PtPd7Si4 (Pmm2)

PtPd7Si4 was modelled from PtNi7Si4 (Pmm2; itself made from Ni2Si by substitution) by replacing Ni by Pd.

How was it computed?
VASP relaxed the cell in PBEsol, with PBE PAW potentials (Si, Pd, Pt), a 450 eV cutoff, Gaussian smearing of 0.1 eV. A copy was also relaxed with the machine-learned potential SevenNet-0.

Computing times, on virtual CPUs of a shared server
Method | k-points | One run
PBEsol (VASP) | 8×6×4 | 1.9 min on 8 CPUs
SevenNet-0 | n/a | under 1 s on 1 CPU
One run is the wall time to compute the 12-atom cell from scratch, at fixed geometry with those k-points, plus any analysis of its bands, orbitals and charges, which differs between methods.

A machine-learned potential finds that this structure, once disturbed, distorts and gains at least 137 meV per atom. The density of states is a broadened average over interpolated bands, and can be 20% or more from the value at the Fermi level itself.

Where are the atoms?
The crystal is orthorhombic (Pmm2). Its primitive cell in extended XYZ format, in Å:
12
Lattice="3.8025 0 0 0 5.5067 0 0 0 8.0493" pbc="T T T"
Si 1.901 2.753 7.093
Si 0 0 4.982
Si 0 2.753 3.046
Si 1.901 0 0.964
Pd 0 2.753 5.605
Pd 1.901 0 6.467
Pd 0 1.374 0.001
Pd 0 4.133 0.001
Pd 0 0 2.449
Pd 1.901 1.374 4.031
Pd 1.901 4.133 4.031
Pt 1.901 2.753 1.577

What does the calculation predict?
Formation energy (eV/atom): PBEsol gives −0.609, SevenNet-0 gives −0.624
Volume per atom (Å³): PBEsol gives 14.05, SevenNet-0 gives 14.64
Density of states within 0.4 eV of E_F (states/eV per atom): PBEsol gives 0.41

It has no band gap in PBEsol, and the states at the Fermi level are mainly Pd d.

What is known of its stability?
At 0 K, SevenNet-0 finds it unstable, with imaginary vibration at the zone centre (down to 56i cm⁻¹).